Relaxed structures: MoNi2Si3

In MoNi2Si3, a fraction x of the Mo atoms was replaced by Nb. Every composition used one cell of 12 atoms with 2 of these sites, and the atoms and the lattice relaxed.

MoNi2Si3 (started in R3m), relaxed in LDA (VASP):
{"group": "Cm", "cell": {"a": 6.441, "b": 3.719, "c": 7.002, "beta": 107.85}, "sites": [["Mo", "2a", 0.3788, 0, 0.1362], ["Ni", "2a", 0.0065, 0.5, 0.5196], ["Ni", "2a", 0.4911, 0.5, 0.9731], ["Si", "2a", 0.1209, 0, 0.3626], ["Si", "2a", 0.1245, 0.5, 0.8734], ["Si", "2a", 0.3783, 0.5, 0.6351]]}

MoNi2Si3 (started in R3m), relaxed in MS-B86bl (VASP):
{"group": "Cm", "cell": {"a": 6.497, "b": 3.748, "c": 7.065, "beta": 107.88}, "sites": [["Mo", "2a", 0.3786, 0, 0.1361], ["Ni", "2a", 0.0066, 0.5, 0.5192], ["Ni", "2a", 0.4908, 0.5, 0.9739], ["Si", "2a", 0.1212, 0, 0.3627], ["Si", "2a", 0.124, 0.5, 0.8727], ["Si", "2a", 0.3787, 0.5, 0.6354]]}

MoNi2Si3 (started in R3m), relaxed in HSE06 (our DFT code):
{"group": "Cm", "cell": {"a": 6.439, "b": 3.716, "c": 7.101, "beta": 107.61}, "sites": [["Mo", "2a", 0.3792, 0, 0.1372], ["Ni", "2a", 0.0074, 0.5, 0.522], ["Ni", "2a", 0.4895, 0.5, 0.969], ["Si", "2a", 0.1206, 0, 0.3614], ["Si", "2a", 0.1241, 0.5, 0.8726], ["Si", "2a", 0.3792, 0.5, 0.6378]]}

NbMoNi4Si6 (Pm), unstable to distortion according to a learned potential, relaxed in PBEsol (our DFT code) (doubtful: it relaxed to a cell whose proportions differ from the given one's by over 8%):
{"group": "Pm", "cell": {"a": 6.533, "b": 3.767, "c": 7.037, "beta": 108.03}, "sites": [["Mo", "1a", 0.6245, 0, 0.865], ["Nb", "1b", 0.1204, 0.5, 0.8677], ["Ni", "1a", 0.0097, 0, 0.0291], ["Ni", "1a", 0.4935, 0, 0.4786], ["Ni", "1b", 0.5082, 0.5, 0.0241], ["Ni", "1b", 0.9936, 0.5, 0.4847], ["Si", "1a", 0.1231, 0, 0.3693], ["Si", "1a", 0.3782, 0, 0.1277], ["Si", "1a", 0.8683, 0, 0.6271], ["Si", "1b", 0.3847, 0.5, 0.6332], ["Si", "1b", 0.6217, 0.5, 0.3645], ["Si", "1b", 0.8742, 0.5, 0.1288]]}

NbMoNi4Si6 (Pm), unstable to distortion according to a learned potential, relaxed in LDA (VASP):
{"group": "Pm", "cell": {"a": 6.491, "b": 3.744, "c": 7.003, "beta": 107.99}, "sites": [["Mo", "1a", 0.6245, 0, 0.8649], ["Nb", "1b", 0.1203, 0.5, 0.8676], ["Ni", "1a", 0.01, 0, 0.0298], ["Ni", "1a", 0.4935, 0, 0.4785], ["Ni", "1b", 0.5083, 0.5, 0.0246], ["Ni", "1b", 0.9935, 0.5, 0.4844], ["Si", "1a", 0.1232, 0, 0.3694], ["Si", "1a", 0.3781, 0, 0.1274], ["Si", "1a", 0.8684, 0, 0.6271], ["Si", "1b", 0.3845, 0.5, 0.6332], ["Si", "1b", 0.6216, 0.5, 0.3645], ["Si", "1b", 0.874, 0.5, 0.1284]]}

NbMoNi4Si6 (Pm), unstable to distortion according to a learned potential, relaxed in MS-B86bl (VASP):
{"group": "Pm", "cell": {"a": 6.553, "b": 3.775, "c": 7.062, "beta": 108.05}, "sites": [["Mo", "1a", 0.625, 0, 0.8651], ["Nb", "1b", 0.1204, 0.5, 0.8678], ["Ni", "1a", 0.01, 0, 0.0289], ["Ni", "1a", 0.4928, 0, 0.478], ["Ni", "1b", 0.5088, 0.5, 0.0238], ["Ni", "1b", 0.9934, 0.5, 0.4857], ["Si", "1a", 0.1227, 0, 0.3695], ["Si", "1a", 0.3785, 0, 0.1276], ["Si", "1a", 0.8672, 0, 0.6267], ["Si", "1b", 0.385, 0.5, 0.6332], ["Si", "1b", 0.6216, 0.5, 0.3643], ["Si", "1b", 0.8748, 0.5, 0.1296]]}

NbMoNi4Si6 (Pm), unstable to distortion according to a learned potential, relaxed in HSE06 (our DFT code):
{"group": "Pm", "cell": {"a": 6.521, "b": 3.754, "c": 7.061, "beta": 107.96}, "sites": [["Mo", "1a", 0.6287, 0, 0.8641], ["Nb", "1b", 0.1167, 0.5, 0.8683], ["Ni", "1a", 0.0137, 0, 0.0374], ["Ni", "1a", 0.4922, 0, 0.4742], ["Ni", "1b", 0.5077, 0.5, 0.0229], ["Ni", "1b", 0.9929, 0.5, 0.4855], ["Si", "1a", 0.1234, 0, 0.3717], ["Si", "1a", 0.3787, 0, 0.1259], ["Si", "1a", 0.8643, 0, 0.6253], ["Si", "1b", 0.3868, 0.5, 0.6342], ["Si", "1b", 0.621, 0.5, 0.3606], ["Si", "1b", 0.8738, 0.5, 0.1299]]}

NbNi2Si3 (Cm), relaxed in r2SCAN (our DFT code):
{"group": "Cm", "cell": {"a": 6.592, "b": 3.807, "c": 7.068, "beta": 108.12}, "sites": [["Nb", "2a", 0.3768, 0, 0.1304], ["Ni", "2a", 0.0058, 0.5, 0.5175], ["Ni", "2a", 0.4907, 0.5, 0.9719], ["Si", "2a", 0.1227, 0.5, 0.868], ["Si", "2a", 0.1268, 0, 0.3808], ["Si", "2a", 0.3772, 0.5, 0.6315]]}

NbNi2Si3 (Cm), relaxed in PBEsol (our DFT code) (doubtful: it relaxed to a cell whose proportions differ from the given one's by over 8%):
{"group": "Cm", "cell": {"a": 6.58, "b": 3.798, "c": 7.042, "beta": 108.16}, "sites": [["Nb", "2a", 0.1231, 0.5, 0.869], ["Ni", "2a", 0.0087, 0, 0.0264], ["Ni", "2a", 0.4943, 0, 0.4829], ["Si", "2a", 0.123, 0, 0.3688], ["Si", "2a", 0.3742, 0.5, 0.6226], ["Si", "2a", 0.3767, 0, 0.1304]]}

NbNi2Si3 (Cm), relaxed in MS-B86bl (VASP):
{"group": "Cm", "cell": {"a": 6.599, "b": 3.809, "c": 7.066, "beta": 108.15}, "sites": [["Nb", "2a", 0.3767, 0, 0.1309], ["Ni", "2a", 0.006, 0.5, 0.5171], ["Ni", "2a", 0.4908, 0.5, 0.9736], ["Si", "2a", 0.1229, 0.5, 0.8694], ["Si", "2a", 0.1261, 0, 0.3776], ["Si", "2a", 0.3775, 0.5, 0.6314]]}

NbNi2Si3 (Cm), relaxed in HSE06 (our DFT code):
{"group": "Cm", "cell": {"a": 6.576, "b": 3.795, "c": 7.048, "beta": 108.14}, "sites": [["Nb", "2a", 0.3768, 0, 0.1307], ["Ni", "2a", 0.0062, 0.5, 0.5186], ["Ni", "2a", 0.4905, 0.5, 0.971], ["Si", "2a", 0.1234, 0.5, 0.8699], ["Si", "2a", 0.1261, 0, 0.3784], ["Si", "2a", 0.3771, 0.5, 0.6314]]}
